Relaxed structures: Sb2SeSTe

Sheets with different numbers of (001) layers were taken from layered Sb2SeSTe, stacked as in the bulk. Indices refer to the conventional cell of the ordered crystal (P2/m). On the hexagonal axes of the simpler crystal in which Se and S aren't told apart, (001) is of the type {0001}. Each sheet stands free in vacuum, and its atoms and in-plane lattice relaxed.

A sheet of Sb2SeSTe (P2/m), 1 layer, relaxed in PBE+D3(BJ):
10
Lattice="6.9951 0 0 0 4.0382 0 0 0 20.2144" pbc="T T F"
Se 2.326 0 6.475
S 5.833 2.019 6.671
Sb 4.679 0 8.029
Sb 1.138 2.019 8.011
Te 0 0 10.107
Te 3.498 2.019 10.107
Sb 2.316 0 12.185
Sb 5.857 2.019 12.203
S 1.162 2.019 13.543
Se 4.669 0 13.739

A sheet of Sb2SeSTe (P2/m), 2 layers, relaxed in PBE+D3(BJ):
20
Lattice="7.0122 0 0 0 4.0474 0 0 0 29.705" pbc="T T F"
Se 2.342 0 6.461
S 5.86 2.024 6.66
Sb 4.711 0 8.02
Sb 1.154 2.024 7.981
Te 0.011 0 10.082
Te 3.516 2.024 10.089
Sb 2.333 0 12.16
Sb 5.878 2.024 12.163
S 1.184 2.024 13.517
Se 4.678 0 13.704
Se 0.06 0 16.001
S 3.554 2.024 16.188
Sb 2.405 0 17.545
Sb 5.872 2.024 17.542
Te 4.727 0 19.623
Te 1.222 2.024 19.616
Sb 0.028 0 21.685
Sb 3.585 2.024 21.724
S 5.891 2.024 23.045
Se 2.397 0 23.244

A sheet of Sb2SeSTe (P2/m), 3 layers, relaxed in PBE+D3(BJ):
30
Lattice="7.0167 0 0 0 4.0505 0 0 0 39.1957" pbc="T T F"
Se 2.351 0 6.447
S 5.872 2.025 6.648
Sb 4.723 0 8.009
Sb 1.162 2.025 7.963
Te 0.021 0 10.067
Te 3.526 2.025 10.075
Sb 2.344 0 12.148
Sb 5.89 2.025 12.144
S 1.194 2.025 13.502
Se 4.689 0 13.686
Se 0.07 0 15.981
S 3.568 2.025 16.172
Sb 2.425 0 17.532
Sb 5.887 2.025 17.51
Te 4.741 0 19.598
Te 1.233 2.025 19.598
Sb 0.041 0 21.663
Sb 3.596 2.025 21.685
S 5.915 2.025 23.024
Se 2.396 0 23.214
Se 4.793 0 25.51
S 1.272 2.025 25.694
Sb 0.122 0 27.047
Sb 3.592 2.025 27.052
Te 2.445 0 29.128
Te 5.957 2.025 29.12
Sb 4.76 0 31.186
Sb 1.304 2.025 31.233
S 3.611 2.025 32.547
Se 0.115 0 32.749
